Trigonal Cd4Sn2S5Te from first principles

The starting structure is that of CdS (Fm-3m), with 1/6 of the S replaced by Te and 1/3 of the Cd replaced by Sn in one ordered arrangement.

The geometry is from PBE (VASP, 450 eV cutoff) under symmetry constraints. Values from r2SCAN+SOC (VASP) and the machine-learned potential PET-MAD-S 1.6 follow a separate relaxation.

Computing times, on virtual CPUs of a shared server
Method | k-points | One run
PBE (VASP) | 9×9×2 | 3.3 min on 2 CPUs
r2SCAN+SOC (VASP) | 9×9×2 | 40 min on 16 CPUs
PET-MAD-S 1.6 | n/a | under 1 s on 1 CPU
One run is the wall time to compute the 12-atom cell from scratch, at fixed geometry with those k-points, plus any analysis of its bands, orbitals and charges, which differs between methods.

A machine-learned potential finds that this structure, once disturbed, distorts and gains at least 57 meV per atom. The density of states is a broadened average over interpolated bands, and can be 20% or more from the value at the Fermi level itself. The formation energy's elemental references include the S8 molecule.

The crystal is trigonal, P3m1 (No. 156), with a = 4.047 Å, c = 19.762 Å. Its sites are S 1b (1/3, 2/3, 0.9267), 1c (2/3, 1/3, 0.5648), 1b (1/3, 2/3, 0.4100), 1a (0, 0, 0.2554), 1c (2/3, 1/3, 0.0813); Cd 1a (0, 0, 0.0075), 1c (2/3, 1/3, 0.8526), 1a (0, 0, 0.4894), 1c (2/3, 1/3, 0.3349); Sn 1b (1/3, 2/3, 0.6524), 1b (1/3, 2/3, 0.1705); Te 1a (0, 0, 0.7545).

At 0 K, PET-MAD-S 1.6 finds a vibration that is very soft or unstable.

Property | Method and value
Formation energy (eV/atom) | PBE gives −0.417, PET-MAD-S 1.6 gives −0.570
Volume per atom (Å³) | PBE gives 23.36, r2SCAN+SOC gives 22.85, PET-MAD-S 1.6 gives 22.78
Bulk modulus (GPa) | PET-MAD-S 1.6 gives 64
Density of states within 0.4 eV of E_F (states/eV per atom) | PBE gives 0.09, r2SCAN+SOC gives 0.07

It has no band gap in PBE. Local-orbital BLYP in the program SIESTA disagrees on the volume per atom, giving 25.40 Å³.